Relaxed structures: CuCrS2

The amount of Co in strained CuCrS2 was varied, by putting it in place of one Cr atom in cells of 28 and 16 atoms. In each cell the atoms and the lattice normal to the strained plane relaxed.

Co substituting for Cr in CuCrS2 (R3m), under +3% of biaxial strain in the (0001) plane, 14.3% Co, spin-polarized, relaxed in PBEsol (VASP):
{"group": "R3", "cell": {"a": 9.433, "c": 17.63}, "sites": [["Co", "3a", 0, 0, 0.7125], ["Cr", "9b", 0.0493, 0.2408, 0.3821], ["Cr", "9b", 0.1416, 0.7163, 0.7156], ["Cu", "3a", 0, 0, 0.5701], ["Cu", "9b", 0.0501, 0.2418, 0.2376], ["Cu", "9b", 0.1478, 0.714, 0.5685], ["S", "3a", 0, 0, 0.447], ["S", "3a", 0, 0, 0.9699], ["S", "9b", 0.0484, 0.235, 0.6377], ["S", "9b", 0.0484, 0.239, 0.1143], ["S", "9b", 0.142, 0.7153, 0.9683], ["S", "9b", 0.1523, 0.7129, 0.4447]]}

Co substituting for Cr in CuCrS2 (R3m), under +3% of biaxial strain in the (0001) plane, 14.3% Co, spin-polarized, relaxed in LDA (SIESTA):
{"group": "R3", "cell": {"a": 9.433, "c": 17.402}, "sites": [["Co", "3a", 0, 0, 0.7124], ["Cr", "9b", 0.0495, 0.2408, 0.3824], ["Cr", "9b", 0.1414, 0.7161, 0.7157], ["Cu", "3a", 0, 0, 0.5706], ["Cu", "9b", 0.0498, 0.2422, 0.2383], ["Cu", "9b", 0.1478, 0.7152, 0.5691], ["S", "3a", 0, 0, 0.4461], ["S", "3a", 0, 0, 0.9698], ["S", "9b", 0.0483, 0.2389, 0.1135], ["S", "9b", 0.0485, 0.2346, 0.6379], ["S", "9b", 0.1419, 0.7153, 0.9681], ["S", "9b", 0.1528, 0.7128, 0.4439]]}

Co substituting for Cr in CuCrS2 (R3m), under +3% of biaxial strain in the (0001) plane, 25% Co, spin-polarized, relaxed in PBEsol (VASP):
{"group": "R3m", "cell": {"a": 7.131, "c": 17.476}, "sites": [["Co", "3a", 0, 0, 0.4991], ["Cr", "9b", 0.1671, 0.3343, 0.8347], ["Cu", "3a", 0, 0, 0.3579], ["Cu", "9b", 0.0033, 0.5017, 0.355], ["S", "3a", 0, 0, 0.2341], ["S", "3a", 0, 0, 0.7554], ["S", "9b", 0.013, 0.5065, 0.2303], ["S", "9b", 0.1674, 0.3348, 0.0894]]}
